Relaxed structures: Ti2IrPdCu2Al2

In Ti2IrPdCu2Al2, one Pd atom in 4 was replaced by Li, Fe or Au. All runs used one cell of 32 atoms, in which the atoms and the lattice relaxed.

Ti2IrPdCu2Al2 (P-4m2), relaxed in r2SCAN:
{"group": "P-4m2", "cell": {"a": 4.297, "c": 6.097}, "sites": [["Al", "2g", 0, 0.5, 0.7501], ["Cu", "1b", 0.5, 0.5, 0], ["Cu", "1d", 0, 0, 0.5], ["Ir", "1a", 0, 0, 0], ["Pd", "1c", 0.5, 0.5, 0.5], ["Ti", "2g", 0, 0.5, 0.2435]]}

Ti2IrPdCu2Al2 (P-4m2), relaxed in PBEsol:
{"group": "P-4m2", "cell": {"a": 4.277, "c": 6.077}, "sites": [["Al", "2g", 0, 0.5, 0.7495], ["Cu", "1b", 0.5, 0.5, 0], ["Cu", "1d", 0, 0, 0.5], ["Ir", "1a", 0, 0, 0], ["Pd", "1c", 0.5, 0.5, 0.5], ["Ti", "2g", 0, 0.5, 0.2438]]}

Ti2IrPdCu2Al2 (P-4m2), relaxed in r2SCAN+rVV10:
{"group": "P-4m2", "cell": {"a": 4.286, "c": 6.078}, "sites": [["Al", "2g", 0, 0.5, 0.75], ["Cu", "1b", 0.5, 0.5, 0], ["Cu", "1d", 0, 0, 0.5], ["Ir", "1a", 0, 0, 0], ["Pd", "1c", 0.5, 0.5, 0.5], ["Ti", "2g", 0, 0.5, 0.2439]]}

Li substituting for Pd in Ti2IrPdCu2Al2 (P-4m2), 1 in 4, relaxed in r2SCAN:
{"group": "I-4m2", "cell": {"a": 8.577, "c": 12.213}, "sites": [["Al", "8i", 0, 0.2501, 0.1254], ["Al", "8i", 0, 0.2508, 0.6253], ["Cu", "2a", 0, 0, 0], ["Cu", "2b", 0, 0, 0.5], ["Cu", "4f", 0, 0.5, 0.0065], ["Cu", "8h", 0.2458, 0.2542, 0.25], ["Ir", "8g", 0.2494, 0.2494, 0.5], ["Li", "2c", 0, 0.5, 0.25], ["Pd", "2d", 0, 0.5, 0.75], ["Pd", "4e", 0, 0, 0.2503], ["Ti", "8i", 0, 0.2501, 0.3778], ["Ti", "8i", 0, 0.2514, 0.8782]]}

Li substituting for Pd in Ti2IrPdCu2Al2 (P-4m2), 1 in 4, relaxed in PBEsol:
{"group": "I-4m2", "cell": {"a": 8.537, "c": 12.174}, "sites": [["Al", "8i", 0, 0.2502, 0.1257], ["Al", "8i", 0, 0.2508, 0.6256], ["Cu", "2a", 0, 0, 0], ["Cu", "2b", 0, 0, 0.5], ["Cu", "4f", 0, 0.5, 0.006], ["Cu", "8h", 0.246, 0.254, 0.25], ["Ir", "8g", 0.2494, 0.2494, 0.5], ["Li", "2c", 0, 0.5, 0.25], ["Pd", "2d", 0, 0.5, 0.75], ["Pd", "4e", 0, 0, 0.25], ["Ti", "8i", 0, 0.2498, 0.3778], ["Ti", "8i", 0, 0.2513, 0.8781]]}

Li substituting for Pd in Ti2IrPdCu2Al2 (P-4m2), 1 in 4, relaxed in r2SCAN+rVV10:
{"group": "I-4m2", "cell": {"a": 8.554, "c": 12.178}, "sites": [["Al", "8i", 0, 0.2503, 0.1256], ["Al", "8i", 0, 0.2508, 0.6253], ["Cu", "2a", 0, 0, 0], ["Cu", "2b", 0, 0, 0.5], ["Cu", "4f", 0, 0.5, 0.0061], ["Cu", "8h", 0.246, 0.254, 0.25], ["Ir", "8g", 0.2494, 0.2494, 0.5], ["Li", "2c", 0, 0.5, 0.25], ["Pd", "2d", 0, 0.5, 0.75], ["Pd", "4e", 0, 0, 0.2503], ["Ti", "8i", 0, 0.2503, 0.3775], ["Ti", "8i", 0, 0.2512, 0.878]]}

Fe substituting for Pd in Ti2IrPdCu2Al2 (P-4m2), 1 in 4, relaxed in r2SCAN:
{"group": "I-4m2", "cell": {"a": 8.559, "c": 12.133}, "sites": [["Al", "8i", 0, 0.2484, 0.6244], ["Al", "8i", 0, 0.2556, 0.1274], ["Cu", "2a", 0, 0, 0], ["Cu", "2b", 0, 0, 0.5], ["Cu", "4f", 0, 0.5, 0.0013], ["Cu", "8h", 0.2476, 0.2524, 0.25], ["Fe", "2c", 0, 0.5, 0.25], ["Ir", "8g", 0.2488, 0.2488, 0], ["Pd", "2d", 0, 0.5, 0.75], ["Pd", "4e", 0, 0, 0.2488], ["Ti", "8i", 0, 0.25, 0.8782], ["Ti", "8i", 0, 0.259, 0.3733]]}

Fe substituting for Pd in Ti2IrPdCu2Al2 (P-4m2), 1 in 4, relaxed in PBEsol:
{"group": "I-4m2", "cell": {"a": 8.527, "c": 12.073}, "sites": [["Al", "8i", 0, 0.2483, 0.6246], ["Al", "8i", 0, 0.2556, 0.1277], ["Cu", "2a", 0, 0, 0], ["Cu", "2b", 0, 0, 0.5], ["Cu", "4f", 0, 0.5, 0.0003], ["Cu", "8h", 0.2485, 0.2515, 0.25], ["Fe", "2c", 0, 0.5, 0.25], ["Ir", "8g", 0.2489, 0.2489, 0], ["Pd", "2d", 0, 0.5, 0.75], ["Pd", "4e", 0, 0, 0.2489], ["Ti", "8i", 0, 0.2498, 0.8782], ["Ti", "8i", 0, 0.2593, 0.373]]}

Fe substituting for Pd in Ti2IrPdCu2Al2 (P-4m2), 1 in 4, relaxed in r2SCAN+rVV10:
{"group": "I-4m2", "cell": {"a": 8.536, "c": 12.099}, "sites": [["Al", "8i", 0, 0.2485, 0.6244], ["Al", "8i", 0, 0.2555, 0.1275], ["Cu", "2a", 0, 0, 0], ["Cu", "2b", 0, 0, 0.5], ["Cu", "4f", 0, 0.5, 0.0012], ["Cu", "8h", 0.2476, 0.2524, 0.25], ["Fe", "2c", 0, 0.5, 0.25], ["Ir", "8g", 0.2488, 0.2488, 0], ["Pd", "2d", 0, 0.5, 0.75], ["Pd", "4e", 0, 0, 0.2488], ["Ti", "8i", 0, 0.25, 0.8781], ["Ti", "8i", 0, 0.2589, 0.3732]]}

Au substituting for Pd in Ti2IrPdCu2Al2 (P-4m2), 1 in 4, relaxed in r2SCAN:
{"group": "I-4m2", "cell": {"a": 8.609, "c": 12.229}, "sites": [["Al", "8i", 0, 0.247, 0.1234], ["Al", "8i", 0, 0.2502, 0.6251], ["Au", "2c", 0, 0.5, 0.25], ["Cu", "2a", 0, 0, 0], ["Cu", "2b", 0, 0, 0.5], ["Cu", "4f", 0, 0.5, 0.5023], ["Cu", "8h", 0.2479, 0.2521, 0.75], ["Ir", "8g", 0.2499, 0.2499, 0.5], ["Pd", "2d", 0, 0.5, 0.75], ["Pd", "4e", 0, 0, 0.2501], ["Ti", "8i", 0, 0.2479, 0.3793], ["Ti", "8i", 0, 0.25, 0.8781]]}

Au substituting for Pd in Ti2IrPdCu2Al2 (P-4m2), 1 in 4, relaxed in PBEsol:
{"group": "I-4m2", "cell": {"a": 8.568, "c": 12.191}, "sites": [["Al", "8i", 0, 0.2468, 0.1236], ["Al", "8i", 0, 0.2502, 0.6253], ["Au", "2c", 0, 0.5, 0.25], ["Cu", "2a", 0, 0, 0], ["Cu", "2b", 0, 0, 0.5], ["Cu", "4f", 0, 0.5, 0.5019], ["Cu", "8h", 0.2482, 0.2518, 0.75], ["Ir", "8g", 0.2499, 0.2499, 0.5], ["Pd", "2d", 0, 0.5, 0.75], ["Pd", "4e", 0, 0, 0.25], ["Ti", "8i", 0, 0.2478, 0.3792], ["Ti", "8i", 0, 0.2501, 0.878]]}

Au substituting for Pd in Ti2IrPdCu2Al2 (P-4m2), 1 in 4, relaxed in r2SCAN+rVV10:
{"group": "I-4m2", "cell": {"a": 8.587, "c": 12.191}, "sites": [["Al", "8i", 0, 0.247, 0.1235], ["Al", "8i", 0, 0.2502, 0.6251], ["Au", "2c", 0, 0.5, 0.25], ["Cu", "2a", 0, 0, 0], ["Cu", "2b", 0, 0, 0.5], ["Cu", "4f", 0, 0.5, 0.5022], ["Cu", "8h", 0.248, 0.252, 0.75], ["Ir", "8g", 0.2499, 0.2499, 0.5], ["Pd", "2d", 0, 0.5, 0.75], ["Pd", "4e", 0, 0, 0.2501], ["Ti", "8i", 0, 0.2479, 0.3791], ["Ti", "8i", 0, 0.25, 0.8779]]}
